Crystal record: Li5CaZn5Sn (Cm)

This crystal was modelled from Ca6Zn5Sn (Immm) by replacing 83.3% of the Ca by Li in an ordered pattern.

We optimised the atoms and lattice with plane-wave PBEsol, keeping the symmetry. For comparison we relaxed it with the machine-learned potential PET-MAD-S 1.6 and r2SCAN.

Computing times, on virtual CPUs of a shared Intel Xeon server
Method | k-points | One run
PBEsol | 6×6×6 | 2.5 min on 1 CPU
r2SCAN | 6×6×6 | 2.4 min on 1 CPU
PET-MAD-S 1.6 | n/a | under 1 s on 1 CPU
One run is the wall time to compute the 12-atom cell from scratch, at fixed geometry with those k-points, plus any analysis of its bands, orbitals and charges, which differs between methods.

A machine-learned potential finds that this structure, once disturbed, distorts and gains at least 9 meV per atom. PBEsol: This metal's shear constants change too much with the k-mesh or smearing to give. The density of states is a broadened average over interpolated bands, and can be 20% or more from the value at the Fermi level itself.

The crystal is monoclinic, Cm (No. 8), with a = 14.959 Å, b = 4.451 Å, c = 6.846 Å, β = 116.7°. Its sites are Li 2a (0.0227, 0, 0.788), 2a (0.9869, 0, 0.227), 2a (0.6701, 0, 0.934), 2a (0.3241, 0, 0.577), 2a (0.6701, 0, 0.412); Ca 2a (0.3212, 0, 0.067); Zn 2a (0.4996, 0, 0.972), 2a (0.1508, 0, 0.193), 2a (0.8492, 0, 0.797), 2a (0.8501, 0, 0.400), 2a (0.1505, 0, 0.608); Sn 2a (0.5048, 0, 0.526).

Formation energy (eV/atom): PBEsol gives −0.160, PET-MAD-S 1.6 gives −0.176, r2SCAN gives −0.157
Volume per atom (Å³): PBEsol gives 16.97, PET-MAD-S 1.6 gives 17.58, r2SCAN gives 17.53
Bulk modulus (GPa): PBEsol gives 35, PET-MAD-S 1.6 gives 33, r2SCAN gives 34
Density of states within 0.4 eV of E_F (states/eV per atom): PBEsol gives 0.36, r2SCAN gives 0.34

It has no band gap in PBEsol.

At 0 K, r2SCAN finds no imaginary vibration at the zone centre, though PET-MAD-S 1.6 finds it unstable, with imaginary vibration in a supercell of 48 atoms (down to 35i cm⁻¹).